Relaxed structures: CoNiAl2

Hydrostatic pressure was applied to CoNiAl2. The atoms and the lattice relaxed at each pressure.

CoNiAl2 (P21), at 3 GPa, relaxed in r2SCAN:
{"group": "P2_1", "cell": {"a": 4.54, "b": 4.534, "c": 4.547, "beta": 90.3}, "sites": [["Al", "2a", 0.1585, 0.8451, 0.4112], ["Al", "2a", 0.3481, 0.1579, 0.9006], ["Co", "2a", 0.3518, 0.3535, 0.3884], ["Ni", "2a", 0.1404, 0.6435, 0.9005]]}

CoNiAl2 (P21), at 3 GPa, relaxed in PBEsol:
{"group": "P2_1", "cell": {"a": 4.538, "b": 4.533, "c": 4.543, "beta": 90.21}, "sites": [["Al", "2a", 0.1588, 0.8453, 0.4114], ["Al", "2a", 0.348, 0.158, 0.9008], ["Co", "2a", 0.3513, 0.3532, 0.3893], ["Ni", "2a", 0.1409, 0.6435, 0.9005]]}

CoNiAl2 (P21), at 6 GPa, relaxed in r2SCAN:
{"group": "P2_1", "cell": {"a": 4.516, "b": 4.511, "c": 4.523, "beta": 90.28}, "sites": [["Al", "2a", 0.1584, 0.8452, 0.411], ["Al", "2a", 0.3481, 0.1578, 0.9006], ["Co", "2a", 0.3516, 0.3533, 0.3887], ["Ni", "2a", 0.1407, 0.6437, 0.9006]]}

CoNiAl2 (P21), at 6 GPa, relaxed in PBEsol:
{"group": "P2_1", "cell": {"a": 4.514, "b": 4.509, "c": 4.519, "beta": 90.19}, "sites": [["Al", "2a", 0.1586, 0.8453, 0.4112], ["Al", "2a", 0.348, 0.1578, 0.9009], ["Co", "2a", 0.3512, 0.353, 0.3897], ["Ni", "2a", 0.1413, 0.6438, 0.9006]]}

CoNiAl2 (P21), at 9 GPa, relaxed in r2SCAN:
{"group": "P2_1", "cell": {"a": 4.494, "b": 4.49, "c": 4.501, "beta": 90.26}, "sites": [["Al", "2a", 0.1582, 0.8452, 0.4108], ["Al", "2a", 0.348, 0.1577, 0.9006], ["Co", "2a", 0.3515, 0.3531, 0.389], ["Ni", "2a", 0.1411, 0.6439, 0.9006]]}

CoNiAl2 (P21), at 9 GPa, relaxed in PBEsol:
{"group": "P2_1", "cell": {"a": 4.491, "b": 4.487, "c": 4.497, "beta": 90.18}, "sites": [["Al", "2a", 0.1585, 0.8454, 0.411], ["Al", "2a", 0.3479, 0.1577, 0.9009], ["Co", "2a", 0.3511, 0.3529, 0.39], ["Ni", "2a", 0.1416, 0.644, 0.9006]]}
